Relaxed structures: AsP3

Sheets with different numbers of (100) layers were taken from layered AsP3, stacked as in the bulk. Indices refer to the conventional cell of the ordered crystal (Cm). On the hexagonal axes of the simpler crystal in which P and As aren't told apart, (100) is of the type {0001}. Each sheet stands free in vacuum, and its atoms and in-plane lattice relaxed.

AsP3 (Cm), relaxed in r2SCAN+D3(BJ):
{"group": "Cm", "cell": {"a": 10.834, "b": 3.347, "c": 5.795, "beta": 122.29}, "sites": [["As", "2a", 0.4885, 0.5, 0.9892], ["P", "2a", 0.0029, 0.5, 0.4988], ["P", "2a", 0.1325, 0, 0.7927], ["P", "2a", 0.1342, 0.5, 0.3039]]}

AsP3 (Cm), relaxed in rVV10:
{"group": "Cm", "cell": {"a": 10.666, "b": 3.424, "c": 5.924, "beta": 123.7}, "sites": [["As", "2a", 0.4849, 0.5, 0.986], ["P", "2a", 0.0004, 0.5, 0.4959], ["P", "2a", 0.1354, 0, 0.7943], ["P", "2a", 0.1375, 0.5, 0.3084]]}

A sheet of AsP3 (Cm), 1 layer, relaxed in r2SCAN+D3(BJ):
4
Lattice="5.7862 0 0 0 3.3408 0 0 0 14.3541" pbc="T T F"
As 0.002 0 6.505
P 2.912 1.67 6.644
P 1.964 0 7.838
P 4.805 1.67 7.839

A sheet of AsP3 (Cm), 1 layer, relaxed in rVV10:
4
Lattice="5.8796 0 0 0 3.3939 0 0 0 14.3541" pbc="T T F"
As 0.001 0 6.491
P 2.96 1.697 6.638
P 2 0 7.849
P 4.878 1.697 7.849

A sheet of AsP3 (Cm), 2 layers, relaxed in r2SCAN+D3(BJ):
8
Lattice="5.7884 0 0 0 3.3422 0 0 0 18.7905" pbc="T T F"
As 0 0 6.399
P 2.915 1.671 6.539
P 1.963 0 7.729
P 4.809 1.671 7.735
As 2.892 1.671 11.051
P 0.018 0 11.184
P 1.909 0 12.384
P 4.859 1.671 12.379

A sheet of AsP3 (Cm), 2 layers, relaxed in rVV10:
8
Lattice="5.8919 0 0 0 3.4008 0 0 0 18.7905" pbc="T T F"
As 5.89 0 6.394
P 2.968 1.7 6.54
P 2.003 0 7.748
P 4.888 1.7 7.755
As 2.943 1.7 11.028
P 0.02 0 11.169
P 1.938 0 12.386
P 4.951 1.7 12.38

A sheet of AsP3 (Cm), 3 layers, relaxed in r2SCAN+D3(BJ):
12
Lattice="5.7904 0 0 0 3.343 0 0 0 23.2269" pbc="T T F"
As 5.787 0 6.306
P 2.913 1.671 6.444
P 1.961 0 7.635
P 4.807 1.671 7.641
As 2.892 1.671 10.944
P 0.021 0 11.076
P 1.911 0 12.278
P 4.86 1.671 12.266
As 5.788 0 15.584
P 2.914 1.671 15.717
P 1.965 0 16.91
P 4.804 1.671 16.917

A sheet of AsP3 (Cm), 3 layers, relaxed in rVV10:
12
Lattice="5.8976 0 0 0 3.4042 0 0 0 23.2269" pbc="T T F"
As 0 0 6.318
P 2.973 1.702 6.461
P 2.007 0 7.669
P 4.894 1.702 7.677
As 2.943 1.702 10.932
P 0.023 0 11.07
P 1.94 0 12.292
P 4.955 1.702 12.277
As 5.89 0 15.544
P 2.967 1.702 15.683
P 2.004 0 16.893
P 4.884 1.702 16.901

A sheet of AsP3 (Cm), 4 layers, relaxed in r2SCAN+D3(BJ):
16
Lattice="5.7907 0 0 0 3.3433 0 0 0 27.6633" pbc="T T F"
As 0.001 0 6.233
P 2.918 1.672 6.372
P 1.965 0 7.562
P 4.812 1.672 7.569
As 2.892 1.672 10.867
P 0.022 0 10.998
P 1.912 0 12.201
P 4.861 1.672 12.188
As 5.784 0 15.46
P 2.914 1.672 15.591
P 1.962 0 16.781
P 4.803 1.672 16.795
As 2.886 1.672 20.093
P 0.012 0 20.226
P 1.902 0 21.426
P 4.854 1.672 21.419

A sheet of AsP3 (Cm), 4 layers, relaxed in rVV10:
16
Lattice="5.9011 0 0 0 3.4074 0 0 0 27.6633" pbc="T T F"
As 0.002 0 6.262
P 2.977 1.704 6.404
P 2.012 0 7.611
P 4.899 1.704 7.62
As 2.945 1.704 10.87
P 0.026 0 11.006
P 1.942 0 12.229
P 4.961 1.704 12.212
As 5.889 0 15.434
P 2.971 1.704 15.571
P 2.003 0 16.776
P 4.887 1.704 16.794
As 2.938 1.704 20.038
P 0.013 0 20.177
P 1.932 0 21.395
P 4.951 1.704 21.385
